Crystal record: Mo5Ni (C2/m)

The starting structure is that of Mo (Fm-3m), with 1/6 of the Mo replaced by Ni in one ordered arrangement.

How was it computed?
We optimised the atoms and lattice with plane-wave r2SCAN in our DFT code, keeping the symmetry. We then ran the hybrid HSE06 (our DFT code) on the result. For comparison we relaxed it with PBEsol (our DFT code).

Computing times, on virtual CPUs of a shared AMD EPYC server
Method | k-points | One run
r2SCAN (our DFT code) | 15×15×15 | 2.4 min on 2 CPUs
r2SCAN (VASP) | 15×15×15 | not given
PBEsol (our DFT code) | 15×15×15 | 2.1 min on 2 CPUs
r2SCAN+rVV10 (our DFT code) | 15×15×15 | 1.7 min on 2 CPUs
HSE06 (our DFT code) | 12×12×12 | 59 s on 16 CPUs
HSE12s (our DFT code) | 12×12×12 | 61 s on 16 CPUs
One run is the wall time to compute the 6-atom cell from scratch, at fixed geometry with those k-points, plus any analysis of its bands, orbitals and charges, which differs between methods.

A machine-learned potential finds that this structure, once disturbed, distorts and gains at least 153 meV per atom. The properties listed below are for a state with no moment on Ni. HSE06 tends to make a metal's bands too wide and its moments too large, so a GGA is often nearer to measurement. The density of states is a broadened average over interpolated bands, and can be 20% or more from the value at the Fermi level itself.

Where are the atoms?
The crystal is monoclinic (C2/m). Its primitive cell in JSON:
{"lattice_angstrom": [[0.0, -2.6006, 0.0], [-4.5379, 1.3003, 0.2262], [-0.8913, 1.3003, -7.5773]], "species": ["Ni", "Mo", "Mo", "Mo", "Mo", "Mo"], "fractional": [[0.0, 0.5, 0.5], [0.3263, 0.4728, 0.1798], [0.0, 0.0, 0.0], [0.6737, 0.5272, 0.8202], [0.3461, 0.0378, 0.6544], [0.6539, 0.9622, 0.3456]]}

What does the calculation predict?
Property | r2SCAN | HSE06 | PBEsol
Formation energy (eV/atom) | 0.275 | n/a | 0.240
Volume per atom (Å³) | 14.99 | n/a | 14.71
Density of states at E_F (states/eV per atom) | 0.79 | 0.56 | 0.86
Highest phonon at Γ (cm⁻¹) | n/a | n/a | 251

It has no band gap in r2SCAN, and the states at the Fermi level are mainly Mo d. It has none in HSE06 or HSE12s either. The machine-learned potential MACE-MPA-0 disagrees on the highest TO phonon at Γ, giving 181 cm⁻¹. The force field EAM has no result, as it relaxes the crystal to another structure.

What is known of its stability?
At 0 K, PBEsol finds it unstable against strain. In r2SCAN it is unstable against its elements.